Computed properties of LaIrRhSnP (P4/nmm)

The starting structure is a calculated one from the Open Quantum Materials Database.

Our DFT code relaxed the cell in r2SCAN, with our DFT code's soft PAW datasets, plane waves to 500 eV, Gaussian smearing of 0.1 eV. That geometry also served for the hybrid HSE06 (our DFT code). A copy was also relaxed with PBEsol (our DFT code) and the machine-learned potential PET-OMat-S.

Computing times, on virtual CPUs of a shared AMD EPYC server
Method | k-points | One run
r2SCAN (our DFT code) | 8×8×3 | 60 s on 1 CPU
r2SCAN (VASP) | 8×8×3 | not given
PBEsol (our DFT code) | 8×8×3 | 30 s on 1 CPU
r2SCAN+SOC (our DFT code) | 8×8×3 | 64 s on 2 CPUs
HSE06 (our DFT code) | 8×8×3 | 61 s on 6 CPUs
HSE12 (our DFT code) | 8×8×3 | 55 s on 6 CPUs
PET-OMat-S | n/a | under 1 s on 1 CPU
PBEsol+DMFT (w2dynamics) | 8×8×4 | not given
One run is the wall time to compute the 10-atom cell from scratch, at fixed geometry with those k-points, plus any analysis of its bands, orbitals and charges, which differs between methods. DMFT's k-points and times are for primitive cells, which can have fewer atoms, and one run covers its bands and all the iterations of its loop.

The formation energy's elemental references include orthorhombic P. HSE06 tends to make a metal's bands too wide and its moments too large, so a GGA is often nearer to measurement. The density of states is a broadened average over interpolated bands, and can be 20% or more from the value at the Fermi level itself.

Property | Method and value
Formation energy (eV/atom) | r2SCAN gives −0.974, PBEsol gives −0.938, PET-OMat-S gives −0.889
Volume per atom (Å³) | r2SCAN gives 18.85, PBEsol gives 18.43, PET-OMat-S gives 19.10
Bulk modulus (GPa) | PBEsol gives 158, PET-OMat-S gives 139
Density of states at E_F (states/eV per atom) | r2SCAN gives 0.36, HSE06 gives 0.29, PBEsol gives 0.41
Shear modulus (GPa) | PBEsol gives 71, PET-OMat-S gives 59
Debye temperature from elasticity (K) | PBEsol gives 328, PET-OMat-S gives 300
Highest phonon at Γ (cm⁻¹) | PBEsol gives 449, PET-OMat-S gives 413

It has no band gap in r2SCAN. It has none in HSE06 or HSE12 either. Dynamical mean-field theory (PBEsol+DMFT in w2dynamics; U = 4.5 eV and J = 0.67 eV on Rh d; a static U of 2 eV on P p; no 4f states) describes the paramagnet at 600 K. Such results depend on U and J, and some true Mott insulators stay metals. The paramagnet is a Fermi liquid. It has a mass enhancement of 1.0 and no large unscreened d moment.

At 0 K, PBEsol finds no imaginary vibration at the zone centre.

The crystal is tetragonal, P4/nmm (No. 129, origin choice 1), with a = 4.136 Å, c = 11.016 Å. Its sites are P 2c (0, 1/2, 0.1217); Rh 2c (0, 1/2, 0.3293); Sn 2b (0, 0, 1/2); La 2c (1/2, 0, 0.2345); Ir 2a (0, 0, 0).